Computed properties of Cr3NbN4 (P4/mmm)

This crystal was modelled from Ti3NbN4 (P4/mmm; itself made from TiN by substitution) by replacing Ti by Cr.

How was it computed?
The geometry is from PBE (Quantum ESPRESSO, 45 Ry cutoff) under symmetry constraints. Single-point runs followed with r2SCAN+rVV10 (VASP). Values from the machine-learned potential MACE-MPA-0 follow a separate relaxation.

Computing times, on virtual CPUs of a shared server
Method | k-points | One run
PBE (Quantum ESPRESSO) | 13×13×5 | 2.1 min on 8 CPUs
r2SCAN+rVV10 (VASP) | 13×13×5 | not given
MACE-MPA-0 | n/a | under 1 s on 1 CPU
One run is the wall time to compute the 8-atom cell from scratch, at fixed geometry with those k-points, plus any analysis of its bands, orbitals and charges, which differs between methods.

A machine-learned potential finds that this structure, once disturbed, distorts and gains at least 6 meV per atom. The spins were started parallel, and another order may lie lower.

Where are the atoms?
data_Cr3NbN4
_symmetry_space_group_name_H-M 'P4/mmm'
_symmetry_Int_Tables_number 123
_cell_length_a 3.016
_cell_length_b 3.016
_cell_length_c 8.391
_cell_angle_alpha 90
_cell_angle_beta 90
_cell_angle_gamma 90
loop_
_atom_site_label
_atom_site_fract_x
_atom_site_fract_y
_atom_site_fract_z
N1 0 0 0
N2 0.5 0.5 0.2422
N3 0 0 0.5
Cr1 0 0 0.2462
Cr2 0.5 0.5 0
Nb1 0.5 0.5 0.5

What does the calculation predict?
Formation energy (eV/atom): PBE gives −0.539, MACE-MPA-0 gives −0.531
Spin moment per atom (μB): PBE gives 0.98, r2SCAN+rVV10 gives 1.02
Volume per atom (Å³): PBE gives 9.54, MACE-MPA-0 gives 9.50
Bulk modulus (GPa): MACE-MPA-0 gives 170

It has no band gap in PBE, and the states at the Fermi level are mainly Cr d. Local-orbital revPBE in the program SIESTA disagrees on the formation energy, giving −0.676 eV/atom.

What is known of its stability?
At 0 K, MACE-MPA-0 finds it unstable, with imaginary vibration at the zone centre (down to 108i cm⁻¹).